Relaxed structures: PbSiGe6

Biaxial strain was applied to PbSiGe6 in the (110) plane. Positive strain is tensile. The atoms and the rest of the lattice relaxed, so that the only stress is the imposed one.

PbSiGe6 (I-4), -0.75% biaxial strain in the (110) plane, relaxed in r2SCAN (VASP):
{"group": "C2", "cell": {"a": 8.134, "b": 11.5, "c": 5.784, "beta": 134.68}, "sites": [["Ge", "2a", 0, 0.5003, 0], ["Ge", "2b", 0, 0.2503, 0.5], ["Ge", "4c", 0.2287, 0.117, 0.4911], ["Ge", "4c", 0.2375, 0.3822, 0.966], ["Pb", "2b", 0, 0.7506, 0.5], ["Si", "2a", 0, 0.0003, 0]]}

PbSiGe6 (I-4), -0.75% biaxial strain in the (110) plane, relaxed in PBEsol (GPAW):
{"group": "C2", "cell": {"a": 8.137, "b": 11.505, "c": 5.788, "beta": 134.66}, "sites": [["Ge", "2a", 0, 0.5004, 0], ["Ge", "2b", 0, 0.2504, 0.5], ["Ge", "4c", 0.2294, 0.1171, 0.4915], ["Ge", "4c", 0.2379, 0.382, 0.9672], ["Pb", "2b", 0, 0.7507, 0.5], ["Si", "2a", 0, 0.0004, 0]]}

PbSiGe6 (I-4), -1.5% biaxial strain in the (110) plane, relaxed in r2SCAN (VASP):
{"group": "C2", "cell": {"a": 8.073, "b": 11.414, "c": 5.773, "beta": 134.35}, "sites": [["Ge", "2a", 0, 0.5006, 0], ["Ge", "2b", 0, 0.2506, 0.5], ["Ge", "4c", 0.2287, 0.1165, 0.4911], ["Ge", "4c", 0.2373, 0.3819, 0.9658], ["Pb", "2b", 0, 0.7514, 0.5], ["Si", "2a", 0, 0.0006, 0]]}

PbSiGe6 (I-4), -1.5% biaxial strain in the (110) plane, relaxed in PBEsol (GPAW):
{"group": "C2", "cell": {"a": 8.076, "b": 11.418, "c": 5.78, "beta": 134.31}, "sites": [["Ge", "2a", 0, 0.5008, 0], ["Ge", "2b", 0, 0.2508, 0.5], ["Ge", "4c", 0.2294, 0.1165, 0.4915], ["Ge", "4c", 0.2378, 0.3816, 0.9671], ["Pb", "2b", 0, 0.7515, 0.5], ["Si", "2a", 0, 0.0008, 0]]}

PbSiGe6 (I-4), -2.25% biaxial strain in the (110) plane, relaxed in r2SCAN (VASP):
{"group": "C2", "cell": {"a": 8.011, "b": 11.327, "c": 5.764, "beta": 134.01}, "sites": [["Ge", "2a", 0, 0.5011, 0], ["Ge", "2b", 0, 0.2509, 0.5], ["Ge", "4c", 0.2288, 0.116, 0.4911], ["Ge", "4c", 0.2371, 0.3815, 0.9654], ["Pb", "2b", 0, 0.7522, 0.5], ["Si", "2a", 0, 0.001, 0]]}

PbSiGe6 (I-4), -2.25% biaxial strain in the (110) plane, relaxed in PBEsol (GPAW):
{"group": "C2", "cell": {"a": 8.014, "b": 11.332, "c": 5.774, "beta": 133.95}, "sites": [["Ge", "2a", 0, 0.5013, 0], ["Ge", "2b", 0, 0.2512, 0.5], ["Ge", "4c", 0.2294, 0.1159, 0.4915], ["Ge", "4c", 0.2377, 0.3811, 0.9669], ["Pb", "2b", 0, 0.7523, 0.5], ["Si", "2a", 0, 0.0013, 0]]}

PbSiGe6 (I-4), -2.25% biaxial strain in the (110) plane, other dimensions held, relaxed in r2SCAN (VASP):
{"group": "C2", "cell": {"a": 8.011, "b": 11.327, "c": 5.731, "beta": 134.35}, "sites": [["Ge", "2a", 0, 0.5007, 0], ["Ge", "2b", 0, 0.2506, 0.5], ["Ge", "4c", 0.2287, 0.1164, 0.4912], ["Ge", "4c", 0.2371, 0.3819, 0.9655], ["Pb", "2b", 0, 0.7514, 0.5], ["Si", "2a", 0, 0.0007, 0]]}

PbSiGe6 (I-4), -2.25% biaxial strain in the (110) plane, other dimensions held, relaxed in PBEsol (GPAW):
{"group": "C2", "cell": {"a": 8.014, "b": 11.332, "c": 5.733, "beta": 134.35}, "sites": [["Ge", "2a", 0, 0.4992, 0], ["Ge", "2b", 0, 0.2493, 0.5], ["Ge", "4c", 0.2292, 0.1183, 0.9668], ["Ge", "4c", 0.2378, 0.3836, 0.5084], ["Pb", "2b", 0, 0.7485, 0.5], ["Si", "2a", 0, 0.9992, 0]]}
